Orthorhombic CaPbHf2O6 from first principles

This crystal was modelled from CaPbZr2O6 (Pmm2; itself made from PbTiO3 by substitution) by replacing Zr by Hf.

PBEsol: plane-wave DFT (VASP), gave the structure
HSE06@PBE: hybrid DFT (GPAW), at the PBEsol geometry
SevenNet-l3i5: machine-learned potential, relaxed for itself
SCAN: meta-GGA DFT (VASP), at the PBEsol geometry

Computing times, on virtual CPUs of a shared server
Method | k-points | One run
PBEsol (VASP) | 6×3×6 | not given
SCAN (VASP) | 6×3×6 | not given
HSE06@PBE (GPAW) | 4×2×3 | 3.2 min on 4 CPUs
SevenNet-l3i5 | n/a | under 1 s on 1 CPU
One run is the wall time to compute the 10-atom cell from scratch, at fixed geometry with those k-points, plus any analysis of its bands, orbitals and charges, which differs between methods.

A machine-learned potential finds that this structure, once disturbed, distorts and gains at least 49 meV per atom. The HSE06@PBE k-mesh misses a band edge, which was reached by a step of 0.58 eV along the PBEsol bands. Spin-orbit coupling is left out of the properties listed below, though the crystal holds Pb.

The crystal is orthorhombic (Pmm2). Its primitive cell in POSCAR format:
CaPbHf2O6
1.0
4.0532 0 0
0 8.1299 0
0 0 4.1836
O Ca Hf Pb
6 1 2 1
Direct
0.5 0 0.5106
0 0.246 0.5161
0.5 0.2349 0.9734
0.5 0.5 0.5165
0 0.754 0.5161
0.5 0.7651 0.9734
0 0 0.8507
0.5 0.2466 0.4446
0.5 0.7534 0.4446
0 0.5 0.8736

Ca has 8 O at 2.44 to 2.83 Å; Hf has 6 O at 1.97 to 2.21 Å; Pb has 4 O at 2.52 to 2.55 Å.

Property | PBEsol | HSE06@PBE | SevenNet-l3i5 | SCAN
Band gap (eV) | 3.25 | 4.71 | n/a | 3.63
Formation energy (eV/atom) | −3.027 | n/a | −2.931 | n/a
Volume per atom (Å³) | 13.79 | n/a | 14.30 | n/a

In PBEsol the gap is direct; the valence edge is mainly O p; the conduction edge is mainly Pb p and O p.

At 0 K, SevenNet-l3i5 finds it unstable against strain.